Orthorhombic MgIn2Te4 from first principles

This crystal was built from MgGa2Te4 (I-42m) by rearranging the Mg and Ga atoms into a pattern of space group Ama2, then replacing Ga by In.

VASP relaxed the cell in r2SCAN, with PBE PAW potentials (Mg, In_d, Te), a 450 eV cutoff, Gaussian smearing of 0.02 eV. That geometry also served for the hybrid HSE06 (VASP). A copy was also relaxed with PBEsol (VASP).

Computing times, on virtual CPUs of a shared AMD EPYC server
Method | k-points | One run
r2SCAN (VASP) | 4×4×3 | 3.7 min on 6 CPUs
PBEsol (VASP) | 4×4×3 | 3.8 min on 2 CPUs
revTPSS (VASP) | 4×4×3 | 8.3 min on 4 CPUs
v2-sregTM (VASP) | 4×4×3 | 4.7 min on 2 CPUs
HSE06 (VASP) | 2×2×2 | 2.7 min on 16 CPUs
sX-LDA (VASP) | 2×2×2 | 5.4 min on 16 CPUs
One run is the wall time to compute the 14-atom cell from scratch, at fixed geometry with those k-points, plus any analysis of its bands, orbitals and charges, which differs between methods.

Spin-orbit coupling is left out of the properties listed below, though the crystal holds Te.

data_MgIn2Te4
_symmetry_space_group_name_H-M 'Ama2'
_symmetry_Int_Tables_number 40
_cell_length_a 8.985
_cell_length_b 8.961
_cell_length_c 12.597
_cell_angle_alpha 90
_cell_angle_beta 90
_cell_angle_gamma 90
loop_
_atom_site_label
_atom_site_fract_x
_atom_site_fract_y
_atom_site_fract_z
In1 0.25 0.2369 0.7494
Mg1 0 0 0.5061
In2 0 0 0.9949
Te1 0.25 0.4773 0.132
Te2 0.25 0.0163 0.1354
Te3 0.0179 0.2457 0.3661

Property | Method and value
Band gap (eV) | r2SCAN gives 0.92, HSE06 gives 1.29, PBEsol gives 0.51
Formation energy (eV/atom) | r2SCAN gives −0.627, PBEsol gives −0.419
Volume per atom (Å³) | r2SCAN gives 36.22, PBEsol gives 34.61
Bulk modulus (GPa) | r2SCAN gives 25, PBEsol gives 24
Harmonic-mean electron mass (m_e) | r2SCAN gives 0.147
Harmonic-mean hole mass (m_e) | r2SCAN gives 0.50

In r2SCAN the gap is direct; the valence edge is mainly Te p; the conduction edge is mainly In s, Te p and Te s.

At 0 K, PBEsol finds no imaginary vibration at the zone centre.